Relaxed structures: Li4SrN2

Films of Li4SrN2 with (110) faces were cut to different thicknesses. Each has the bulk's composition, and bare surfaces. Indices refer to the conventional cell of the ordered crystal (I41/amd). The in-plane lattice was held at the bulk's, and all atoms relaxed.

Li4SrN2 (I41/amd), relaxed in WC (SIESTA):
{"group": "I4_1/amd", "origin": 2, "cell": {"a": 3.823, "c": 26.963}, "sites": [["Li", "8e", 0, 0.25, 0.3037], ["Li", "8e", 0, 0.25, 0.7716], ["N", "8e", 0, 0.25, 0.0576], ["Sr", "4a", 0, 0.25, 0.875]]}

The (110) surface of Li4SrN2 (I41/amd), 4.0 Å film, relaxed in WC (SIESTA):
21
Lattice="13.7466 0.0007 0 -1.0637 5.3015 0 0 0 15.6781" pbc="T T F"
Li 6.765 2.588 6.172
Li 12.792 2.715 6.172
Sr 9.778 2.651 6.719
Li 6.528 0.017 6.813
Li -0.718 5.285 6.813
N 5.297 1.646 6.941
N 0.513 3.656 6.941
Li 4.552 0.224 7.839
N 11.696 1.657 7.839
Li 0.058 2.08 7.839
Sr 2.905 2.651 7.839
Li 5.752 3.222 7.839
N 7.861 3.645 7.839
Li 1.257 5.078 7.839
N 1.086 0.801 8.737
N 4.724 4.501 8.737
Li 6.295 1.177 8.865
Li -0.485 4.125 8.865
Sr 10.31 0.001 8.959
Li 13.115 1.105 9.506
Li 6.442 4.198 9.506

The (110) surface of Li4SrN2 (I41/amd), 5.4 Å film, relaxed in PBEsol (Quantum ESPRESSO):
28
Lattice="13.6048 0.0018 0 -1.0523 5.2447 0 0 0 17.0171" pbc="T T F"
Sr 2.875 2.623 5.88
Li 6.329 2.337 6.378
Li -0.579 2.909 6.378
Li 11.758 0.383 6.529
Li 7.597 4.865 6.529
N 4.668 1.586 7.047
N 1.082 3.659 7.047
N 12.012 1.84 7.582
N 7.343 3.408 7.582
Li 5.941 0.409 7.877
Li -0.191 4.837 7.877
Li 0.613 2.083 8.061
Li 5.137 3.163 8.061
Sr 9.677 2.624 8.404
Sr 3.401 0 8.613
Li 12.465 0.541 8.956
Li 6.89 4.706 8.956
Li 7.137 2.215 9.14
Li 12.218 3.032 9.14
N 1.066 0.784 9.436
N 4.684 4.461 9.436
N 8.411 1.038 9.97
N 10.944 4.21 9.97
Li 1.321 2.241 10.488
Li 4.43 3.004 10.488
Li 6.75 0.288 10.639
Li 12.605 4.96 10.639
Sr 10.204 0.001 11.137

The (110) surface of Li4SrN2 (I41/amd), 5.4 Å film, relaxed in WC (SIESTA):
28
Lattice="13.7466 0.0007 0 -1.0637 5.3015 0 0 0 17.0171" pbc="T T F"
Sr 2.905 2.651 5.876
Li 6.413 2.365 6.323
Li 13.143 2.937 6.323
Li 11.854 0.317 6.567
Li 7.702 4.985 6.567
N 4.715 1.602 7.024
N 1.094 3.7 7.024
N 12.116 1.863 7.565
N 7.44 3.439 7.565
Li 6.02 0.423 7.867
Li -0.21 4.879 7.867
Li 0.633 2.093 8.043
Li 5.177 3.208 8.043
Sr 9.778 2.651 8.408
Sr 3.437 0 8.609
Li 12.582 0.558 8.974
Li 6.974 4.744 8.974
Li 7.195 2.229 9.15
Li 12.362 3.074 9.15
N 1.099 0.788 9.452
N 4.711 4.513 9.452
N 8.5 1.049 9.993
N 11.057 4.253 9.993
Li 1.361 2.334 10.45
Li 4.449 2.968 10.45
Li 6.801 0.286 10.694
Li -0.992 5.016 10.694
Sr 10.31 0.001 11.141

The (110) surface of Li4SrN2 (I41/amd), 6.7 Å film, relaxed in WC (SIESTA):
35
Lattice="13.7466 0.0007 0 -1.0637 5.3015 0 0 0 18.3561" pbc="T T F"
Sr 9.778 2.651 6.384
Li 13.389 1.623 6.59
Li 6.167 3.68 6.59
N 5.213 1.879 7.008
N 0.596 3.423 7.008
Li 7.046 1.676 7.148
Li 12.51 3.627 7.148
Li 5.016 0.129 7.593
Sr 2.905 2.651 7.605
Li 0.793 5.173 7.593
N 11.607 1.781 7.744
N 7.95 3.522 7.744
Li 0.358 2.469 8.653
Li 5.451 2.833 8.653
Sr 10.31 0.001 9.178
Li 13.059 0.552 9.178
N 1.466 0.984 9.178
Li 8.302 2.355 9.178
Li 11.254 2.947 9.178
N 4.343 4.318 9.178
Li 6.497 4.75 9.178
Li 5.856 0.814 9.703
Li -0.047 4.487 9.703
N 8.427 1.143 10.612
N 11.129 4.16 10.612
Sr 3.437 0 10.751
Li 1.398 2.16 10.763
Li 4.412 3.141 10.763
Li 6.881 2.497 11.208
Li 12.675 2.805 11.208
N 5.269 1.603 11.348
N 0.541 3.699 11.348
Li 6.844 0.31 11.766
Li 12.713 4.993 11.766
Sr 9.778 2.651 11.972
